Relaxed structures: Ni4AuAgIn6

One point defect at a time was put into Ni4AuAgIn6: Ni vacancy (site 2 of 4); Ag-on-Ni antisite (site 3 of 4); Au-on-In antisite (next to 1 Ag, 1 Au, 3 In and 4 Ni). The perfect cell has 36 atoms. Its lattice was held, and the atoms relaxed.

Ni4AuAgIn6 (P2/m), relaxed in r2SCAN+rVV10:
{"group": "P2/m", "cell": {"a": 5.292, "b": 8.93, "c": 5.396, "beta": 119.1}, "sites": [["Ag", "1c", 0, 0, 0.5], ["Au", "1h", 0.5, 0.5, 0.5], ["In", "1a", 0, 0, 0], ["In", "1b", 0, 0.5, 0], ["In", "4o", 0.3429, 0.2489, 0.6875], ["Ni", "1d", 0.5, 0, 0], ["Ni", "1e", 0.5, 0.5, 0], ["Ni", "1f", 0, 0.5, 0.5], ["Ni", "1g", 0.5, 0, 0.5]]}

A neutral Ni vacancy (site 2 of 4) in Ni4AuAgIn6 (P2/m), 36-atom cell, relaxed in r2SCAN:
{"group": "P2/m", "cell": {"a": 9.257, "b": 8.975, "c": 9.293, "beta": 118.59}, "sites": [["Ag", "1a", 0, 0, 0], ["Ag", "2m", 0.3391, 0, 0.6598], ["Au", "1h", 0.5, 0.5, 0.5], ["Au", "2n", 0.1693, 0.5, 0.834], ["In", "1c", 0, 0, 0.5], ["In", "1f", 0, 0.5, 0.5], ["In", "2m", 0.3307, 0, 0.1655], ["In", "2n", 0.3335, 0.5, 0.1673], ["In", "4o", 0.006, 0.2484, 0.1744], ["In", "4o", 0.3161, 0.2519, 0.4864], ["In", "4o", 0.3457, 0.2464, 0.8414], ["Ni", "1b", 0, 0.5, 0], ["Ni", "1d", 0.5, 0, 0], ["Ni", "1e", 0.5, 0.5, 0], ["Ni", "2m", 0.1591, 0, 0.3295], ["Ni", "2m", 0.1692, 0, 0.8326], ["Ni", "2n", 0.1624, 0.5, 0.3293], ["Ni", "2n", 0.3332, 0.5, 0.6679]]}

A neutral Ni vacancy (site 2 of 4) in Ni4AuAgIn6 (P2/m), 36-atom cell, relaxed in PBEsol:
{"group": "P2/m", "cell": {"a": 9.199, "b": 8.925, "c": 9.239, "beta": 118.57}, "sites": [["Ag", "1a", 0, 0, 0], ["Ag", "2m", 0.3383, 0, 0.6602], ["Au", "1h", 0.5, 0.5, 0.5], ["Au", "2n", 0.1692, 0.5, 0.8338], ["In", "1c", 0, 0, 0.5], ["In", "1f", 0, 0.5, 0.5], ["In", "2m", 0.3313, 0, 0.1668], ["In", "2n", 0.3335, 0.5, 0.1671], ["In", "4o", 0.0061, 0.2485, 0.1742], ["In", "4o", 0.317, 0.2507, 0.4861], ["In", "4o", 0.3459, 0.2467, 0.8412], ["Ni", "1b", 0, 0.5, 0], ["Ni", "1d", 0.5, 0, 0], ["Ni", "1e", 0.5, 0.5, 0], ["Ni", "2m", 0.1587, 0, 0.3294], ["Ni", "2m", 0.1695, 0, 0.8331], ["Ni", "2n", 0.163, 0.5, 0.3298], ["Ni", "2n", 0.3331, 0.5, 0.6673]]}

A neutral Ni vacancy (site 2 of 4) in Ni4AuAgIn6 (P2/m), 36-atom cell, relaxed in r2SCAN+rVV10:
{"group": "P2/m", "cell": {"a": 9.214, "b": 8.93, "c": 9.252, "beta": 118.59}, "sites": [["Ag", "1a", 0, 0, 0], ["Ag", "2m", 0.3389, 0, 0.6599], ["Au", "1h", 0.5, 0.5, 0.5], ["Au", "2n", 0.1692, 0.5, 0.8339], ["In", "1c", 0, 0, 0.5], ["In", "1f", 0, 0.5, 0.5], ["In", "2m", 0.331, 0, 0.1663], ["In", "2n", 0.3335, 0.5, 0.1672], ["In", "4o", 0.006, 0.2484, 0.1744], ["In", "4o", 0.3171, 0.2511, 0.4861], ["In", "4o", 0.3458, 0.2466, 0.8411], ["Ni", "1b", 0, 0.5, 0], ["Ni", "1d", 0.5, 0, 0], ["Ni", "1e", 0.5, 0.5, 0], ["Ni", "2m", 0.1594, 0, 0.3295], ["Ni", "2m", 0.1694, 0, 0.8328], ["Ni", "2n", 0.1626, 0.5, 0.3296], ["Ni", "2n", 0.333, 0.5, 0.6675]]}

A neutral Ag-on-Ni antisite (site 3 of 4) in Ni4AuAgIn6 (P2/m), 36-atom cell, relaxed in r2SCAN:
{"group": "P2/m", "cell": {"a": 9.257, "b": 8.975, "c": 9.293, "beta": 118.59}, "sites": [["Ag", "1a", 0, 0, 0], ["Ag", "1e", 0.5, 0.5, 0], ["Ag", "2m", 0.3333, 0, 0.6638], ["Au", "1h", 0.5, 0.5, 0.5], ["Au", "2n", 0.1611, 0.5, 0.831], ["In", "1c", 0, 0, 0.5], ["In", "1f", 0, 0.5, 0.5], ["In", "2m", 0.3335, 0, 0.1655], ["In", "2n", 0.3221, 0.5, 0.1704], ["In", "4o", 0.0146, 0.2491, 0.1774], ["In", "4o", 0.3243, 0.2492, 0.4916], ["In", "4o", 0.3326, 0.241, 0.8388], ["Ni", "1b", 0, 0.5, 0], ["Ni", "1d", 0.5, 0, 0], ["Ni", "1g", 0.5, 0, 0.5], ["Ni", "2m", 0.1613, 0, 0.8299], ["Ni", "2m", 0.1682, 0, 0.3327], ["Ni", "2n", 0.1669, 0.5, 0.3385], ["Ni", "2n", 0.3306, 0.5, 0.6635]]}

A neutral Ag-on-Ni antisite (site 3 of 4) in Ni4AuAgIn6 (P2/m), 36-atom cell, relaxed in PBEsol:
{"group": "P2/m", "cell": {"a": 9.199, "b": 8.925, "c": 9.239, "beta": 118.57}, "sites": [["Ag", "1a", 0, 0, 0], ["Ag", "1e", 0.5, 0.5, 0], ["Ag", "2m", 0.3334, 0, 0.6641], ["Au", "1h", 0.5, 0.5, 0.5], ["Au", "2n", 0.1611, 0.5, 0.831], ["In", "1c", 0, 0, 0.5], ["In", "1f", 0, 0.5, 0.5], ["In", "2m", 0.3334, 0, 0.1656], ["In", "2n", 0.3228, 0.5, 0.1702], ["In", "4o", 0.0148, 0.249, 0.1773], ["In", "4o", 0.3242, 0.2491, 0.4918], ["In", "4o", 0.3329, 0.2414, 0.8389], ["Ni", "1b", 0, 0.5, 0], ["Ni", "1d", 0.5, 0, 0], ["Ni", "1g", 0.5, 0, 0.5], ["Ni", "2m", 0.1616, 0, 0.8302], ["Ni", "2m", 0.1682, 0, 0.3329], ["Ni", "2n", 0.167, 0.5, 0.3384], ["Ni", "2n", 0.331, 0.5, 0.6639]]}

A neutral Ag-on-Ni antisite (site 3 of 4) in Ni4AuAgIn6 (P2/m), 36-atom cell, relaxed in r2SCAN+rVV10:
{"group": "P2/m", "cell": {"a": 9.214, "b": 8.93, "c": 9.252, "beta": 118.59}, "sites": [["Ag", "1a", 0, 0, 0], ["Ag", "1e", 0.5, 0.5, 0], ["Ag", "2m", 0.3334, 0, 0.6639], ["Au", "1h", 0.5, 0.5, 0.5], ["Au", "2n", 0.1611, 0.5, 0.831], ["In", "1c", 0, 0, 0.5], ["In", "1f", 0, 0.5, 0.5], ["In", "2m", 0.3335, 0, 0.1655], ["In", "2n", 0.3225, 0.5, 0.1703], ["In", "4o", 0.0147, 0.2491, 0.1773], ["In", "4o", 0.3243, 0.2492, 0.4918], ["In", "4o", 0.3327, 0.2412, 0.8387], ["Ni", "1b", 0, 0.5, 0], ["Ni", "1d", 0.5, 0, 0], ["Ni", "1g", 0.5, 0, 0.5], ["Ni", "2m", 0.1614, 0, 0.83], ["Ni", "2m", 0.1683, 0, 0.3328], ["Ni", "2n", 0.167, 0.5, 0.3384], ["Ni", "2n", 0.3308, 0.5, 0.6637]]}

A neutral Au-on-In antisite (next to 1 Ag, 1 Au, 3 In and 4 Ni) in Ni4AuAgIn6 (P2/m), 36-atom cell, relaxed in r2SCAN:
36
Lattice="0 8.9745 0 -7.9644 0 -4.7176 -7.9853 0 4.7536" pbc="T T T"
Ag -6.618 0.02 -2.357
Ni -6.638 4.426 -2.355
Au -4.005 4.457 -2.359
Ni -9.283 8.951 -2.357
Ni -11.953 4.501 -2.329
Au -9.295 4.497 -2.341
Ag -11.958 8.946 -2.337
In -13.283 2.234 -1.466
In -7.991 2.22 -1.451
In -2.63 2.245 -1.464
In -7.849 6.717 -1.511
In -2.784 6.764 -1.529
In -13.29 6.742 -1.311
Ni -13.274 0.039 0.04
Ni -13.307 4.451 0.042
In -10.644 4.527 0.03
Ni -7.971 4.489 0.018
In -5.317 4.503 0.017
Ni -2.663 4.51 0.001
In -0.006 4.508 0.001
In -15.937 8.935 0.039
In -10.625 8.952 0.022
Ni -7.965 8.951 0.01
In -5.314 8.967 0.013
Ni -2.662 8.973 0.004
In -13.302 2.233 1.487
In -7.971 2.234 1.501
In -2.672 2.234 1.49
Au -13.305 6.744 1.493
In -7.989 6.741 1.483
In -2.65 6.74 1.468
Ni -11.968 0.061 2.384
Ni -9.323 4.51 2.381
Au -6.65 4.515 2.39
Ag -9.311 8.963 2.394
Ni -6.654 8.964 2.391

A neutral Au-on-In antisite (next to 1 Ag, 1 Au, 3 In and 4 Ni) in Ni4AuAgIn6 (P2/m), 36-atom cell, relaxed in PBEsol:
36
Lattice="0 8.9252 0 -7.9145 0 -4.689 -7.9376 0 4.7288" pbc="T T T"
Ag -6.579 0.022 -2.343
Ni -6.596 4.408 -2.342
Au -3.978 4.434 -2.346
Ni -11.881 4.474 -2.316
Au -9.239 4.472 -2.325
Ag -11.885 8.898 -2.321
Ni -9.227 8.901 -2.338
In -13.2 2.221 -1.454
In -2.615 2.231 -1.458
In -7.788 6.679 -1.505
In -2.772 6.729 -1.522
In -7.938 2.21 -1.443
In -13.205 6.705 -1.3
Ni -13.195 0.034 0.044
In -5.281 0 0.013
Ni -13.223 4.43 0.044
In -10.578 4.511 0.033
Ni -7.924 4.463 0.021
In -5.285 4.469 0.017
Ni -2.645 4.484 0.001
In -0.004 4.494 0.002
In -15.839 8.873 0.044
In -10.562 8.897 0.026
Ni -7.919 8.903 0.012
Ni -2.643 8.924 0.006
In -13.223 2.221 1.483
In -7.927 2.221 1.496
In -2.655 2.22 1.482
Au -13.227 6.706 1.497
In -7.942 6.705 1.476
In -2.637 6.704 1.461
Ni -11.898 0.054 2.371
Ni -9.265 4.487 2.373
Au -6.609 4.489 2.377
Ag -9.254 8.915 2.384
Ni -6.613 8.915 2.377

A neutral Au-on-In antisite (next to 1 Ag, 1 Au, 3 In and 4 Ni) in Ni4AuAgIn6 (P2/m), 36-atom cell, relaxed in r2SCAN+rVV10:
36
Lattice="0 8.9297 0 -7.9277 0 -4.6959 -7.9493 0 4.7331" pbc="T T T"
Ag -6.589 0.023 -2.346
Ni -6.607 4.405 -2.344
Au -3.986 4.434 -2.348
Ni -11.899 4.48 -2.319
Au -9.252 4.476 -2.329
Ag -11.903 8.902 -2.326
Ni -9.241 8.905 -2.344
In -13.221 2.223 -1.459
In -2.617 2.233 -1.458
In -7.809 6.684 -1.505
In -2.771 6.73 -1.523
In -7.954 2.21 -1.444
In -13.227 6.709 -1.306
Ni -13.214 0.037 0.041
Ni -13.245 4.43 0.042
In -10.595 4.508 0.031
Ni -7.935 4.467 0.019
In -5.293 4.481 0.017
Ni -2.65 4.487 0.001
In -0.005 4.488 0.002
In -15.864 8.887 0.041
In -10.577 8.903 0.023
Ni -7.93 8.906 0.011
In -5.289 8.921 0.013
Ni -2.649 8.928 0.005
In -13.243 2.222 1.482
In -7.937 2.222 1.496
In -2.66 2.223 1.484
Au -13.249 6.71 1.49
In -7.954 6.708 1.477
In -2.639 6.707 1.462
Ni -11.915 0.058 2.373
Ni -9.28 4.489 2.373
Au -6.62 4.492 2.379
Ag -9.269 8.918 2.384
Ni -6.624 8.918 2.38
